Magnetic moments of Tb2Co3Si5 (C2/c)

The starting structure is Materials Project mp-10318.

Method
VASP relaxed the atoms and the lattice in PBE, with PBE PAW potentials (Si, Co, Tb_3), a 520 eV cutoff, Gaussian smearing of 0.1 eV and 4×4×6 k-points along the computed cell's own vectors. The spins are collinear and spin–orbit coupling is left out, so no moment has an orbital part. An atom's moment is the part within a sphere round it, so the atoms' moments needn't add up to the cell's. In a test, a search of spin orders like the one below ended with antiparallel spins for three in four known antiferromagnets, and with parallel ones for seven in eight ferromagnets.

Computing times, on virtual CPUs of a shared Intel Xeon server
Method | k-points | Work | Runs | Total CPU time
PBE (VASP) | 4×4×6 | 1 cell of 20 atoms, relaxed | 4 | 3.4 h
A total includes any relaxation, mostly from another method's geometry, and further runs for band edges, spin states, other properties or references, whose cells and meshes can differ.

The 4f electrons of Tb are frozen in the core, as in Tb³⁺, so no computed moment includes theirs. By Hund's rules the free ion has 9 μB, from spin and orbit together, and a crystal's field can lower that. The PBE formation energy is against the pure elements, each relaxed by the same method, and has no fitted corrections. In a test on known compounds, such values lay typically 0.05 eV per atom from measured enthalpies, and over 0.18 in one case of ten. It doesn't show whether the crystal is stable against other compounds.

Structure
The crystal is monoclinic (C2/c). Its 20-atom cell in JSON:
{"lattice_angstrom": [[5.3888, -5.7194, -0.0041], [5.3888, 5.7194, -0.0041], [-2.6469, 0.0, 4.8359]], "species": ["Si", "Si", "Si", "Si", "Si", "Si", "Si", "Si", "Si", "Si", "Co", "Co", "Co", "Co", "Co", "Co", "Tb", "Tb", "Tb", "Tb"], "fractional": [[0.23, 0.77, 0.75], [0.77, 0.23, 0.25], [0.4887, 0.5113, 0.75], [0.5113, 0.4887, 0.25], [0.7851, 0.2149, 0.75], [0.2149, 0.7851, 0.25], [0.2615, 0.0625, 0.6644], [0.0625, 0.2615, 0.1644], [0.7385, 0.9375, 0.3356], [0.9375, 0.7385, 0.8356], [0.2631, 0.5389, 0.3741], [0.0038, 0.9962, 0.25], [0.5389, 0.2631, 0.8741], [0.7369, 0.4611, 0.6259], [0.4611, 0.7369, 0.1259], [0.9962, 0.0038, 0.75], [0.5984, 0.8694, 0.7364], [0.1306, 0.4016, 0.7636], [0.4016, 0.1306, 0.2636], [0.8694, 0.5984, 0.2364]]}

Spin moments in μB, without the 4f electrons of Tb, in the same order of atoms:
PBE: 0.00 0.00 0.00 0.00 0.00 0.00 0.00 0.00 0.00 0.00 0.02 0.32 0.02 0.02 0.02 0.32 0.00 0.00 0.00 0.00

Results
Property | Method and value
Net spin moment of the 20-atom cell, without the 4f electrons of Tb | PBE gives 0.69 μB
Formation energy | PBE gives −0.772 eV/atom
Volume | PBE gives 14.90 Å³ per atom

In PBE the state given has parallel spins, and no gap or one of under 0.1 eV. Its spins started with sizes of 2.5 μB on Co. The crystal was first relaxed from a start with parallel spins, and two other patterns of signs were then tried at that geometry. The first state is the one given. The nearest other had no atom with a moment of 0.1 μB or more, with a net moment of 0.00 μB for this cell, and lay 4 meV per atom of Co above it. So small a difference leaves the true order open. The relaxation kept the symmetry of the atoms and their starting spins. Any distortions of under 0.02 Å were then averaged out.